Relaxed structures: GeO2

Films of GeO2 with (100) faces were cut to different thicknesses. Each has the bulk's composition, and bare surfaces. The in-plane lattice was held at the bulk's, and all atoms relaxed.

The (100) surface of GeO2 (P42/mnm), 11.1 Å film, relaxed in PBEsol (Quantum ESPRESSO):
15
Lattice="4.4303 0 0 0 2.8857 0 0 0 23.5769" pbc="T T F"
O 3.816 1.443 6.383
Ge 4.35 0 7.36
O 1.015 1.443 8.121
O 3.148 0 8.761
Ge 2.211 1.443 9.566
O 1.341 0 10.405
O 3.554 1.443 10.949
Ge 0 0 11.788
O 0.876 1.443 12.628
O 3.09 0 13.172
Ge 2.22 1.443 14.011
O 1.283 0 14.816
O 3.416 1.443 15.456
Ge 0.08 0 16.217
O 0.615 1.443 17.194

The (100) surface of GeO2 (P42/mnm), 13.3 Å film, relaxed in PBEsol (Quantum ESPRESSO):
18
Lattice="4.4303 0 0 0 2.8857 0 0 0 25.7921" pbc="T T F"
O 3.778 1.443 6.381
Ge 4.308 0 7.36
O 0.969 1.443 8.127
O 3.102 0 8.756
Ge 2.17 1.443 9.567
O 1.307 0 10.414
O 3.52 1.443 10.941
Ge 4.388 0 11.787
O 0.826 1.443 12.635
O 3.041 0 13.157
Ge 2.173 1.443 14.005
O 1.304 0 14.851
O 3.522 1.443 15.379
Ge 4.385 0 16.225
O 0.886 1.443 17.036
O 3.184 0 17.665
Ge 2.093 1.443 18.432
O 1.563 0 19.411
